Relaxed structures: MoSe2

In MoSe2, every Se atom was replaced by S or Te. Each began in the structure of MoSe2, and the atoms and the lattice relaxed within its symmetry.

MoSe2 (R3m), relaxed in r2SCAN+rVV10 (our DFT code):
{"group": "R3m", "cell": {"a": 3.308, "c": 19.602}, "sites": [["Mo", "3a", 0, 0, 0], ["Se", "3a", 0, 0, 0.5822], ["Se", "3a", 0, 0, 0.7511]]}

MoTe2 (R3m), relaxed in LDA (CP2K):
{"group": "R3m", "cell": {"a": 3.521, "c": 20.868}, "sites": [["Mo", "3a", 0, 0, 0], ["Te", "3a", 0, 0, 0.2475], ["Te", "3a", 0, 0, 0.4192]]}

MoS2 (R3m), held on the lattice of MoSe2, relaxed in r2SCAN+rVV10 (our DFT code):
{"group": "R3m", "cell": {"a": 3.308, "c": 19.602}, "sites": [["Mo", "3a", 0, 0, 0], ["S", "3a", 0, 0, 0.5892], ["S", "3a", 0, 0, 0.7442]]}

MoS2 (R3m), held on the lattice of MoSe2, relaxed in rVV10 (our DFT code):
{"group": "R3m", "cell": {"a": 3.36, "c": 19.598}, "sites": [["Mo", "3a", 0, 0, 0], ["S", "3a", 0, 0, 0.5881], ["S", "3a", 0, 0, 0.7452]]}

MoS2 (R3m), held on the lattice of MoSe2, relaxed in LDA (CP2K):
{"group": "R3m", "cell": {"a": 3.268, "c": 19.12}, "sites": [["Mo", "3a", 0, 0, 0], ["S", "3a", 0, 0, 0.5872], ["S", "3a", 0, 0, 0.7461]]}
